AuHg (P63/mmc)

This crystal was derived from AuSn (P63/mmc) by replacing Sn by Hg.

How was it computed?
The geometry is from PBE (VASP, 520 eV cutoff) under symmetry constraints. Values from the machine-learned potential PET-OMAD-S follow a separate relaxation.

Computing times, on virtual CPUs of a shared server
Method | k-points | One run
PBE (VASP) | 10×10×7 | 44 s on 1 CPU
r2SCAN (VASP) | 10×10×7 | 3.3 min on 1 CPU
PET-OMAD-S | n/a | under 1 s on 1 CPU
One run is the wall time to compute the 4-atom cell from scratch, at fixed geometry with those k-points, plus any analysis of its bands, orbitals and charges, which differs between methods.

The plasma energy is the unscreened one, from the bands' slopes on the Fermi surface, which was sampled on a fine grid of its own, and not on the k-mesh. It is not the plasmon's energy, which is shifted by transitions between bands. Among metals that have been measured, Drude fits to optical data mostly come within 10% of such values for simple and noble metals. They are up to about 40% lower for transition metals and their compounds, and lower still for strongly correlated ones. The mean over directions is a root mean square. Spin-orbit coupling can matter with Au and Hg: in tests on metals with 5d elements, it lowered the plasma energy by 5% typically and 17% at most. The product ρλ of resistivity and mean free path follows from the Fermi surface alone, which was sampled on a fine grid of its own, and not on the k-mesh. It assumes one mean free path λ for all electrons, and gives neither ρ nor λ by itself. The smaller it is, the less resistivity a thin film's or wire's surfaces add. As a guide to real films it is rough: among metals that have been measured, fits to resistivity against thickness match it for some, and are larger for most, at times tenfold. The mean over directions is a harmonic one. Spin-orbit coupling can matter with Au and Hg: in tests on W and Pt, it raised ρλ by 10 to 25%.

What does the calculation predict?
Formation energy (eV/atom): PBE gives 0.003, PET-OMAD-S gives 0.011
Volume per atom (Å³): PBE gives 23.98, PET-OMAD-S gives 22.09
Drude plasma energy (mean over directions), in eV: PBE gives 6.21
Resistivity times mean free path, ρλ (mean over directions), in 10⁻¹⁶ Ω m²: PBE gives 15.8

It has no band gap in PBE.

What is known of its stability?
At 0 K, PBE finds no imaginary vibration at the zone centre, though local-orbital PBE in the program SIESTA finds it unstable against strain.

Where are the atoms?
The crystal is hexagonal, P63/mmc (No. 194), with a = 4.491 Å, c = 5.492 Å. Its sites are Hg 2c (1/3, 2/3, 1/4); Au 2a (0, 0, 0).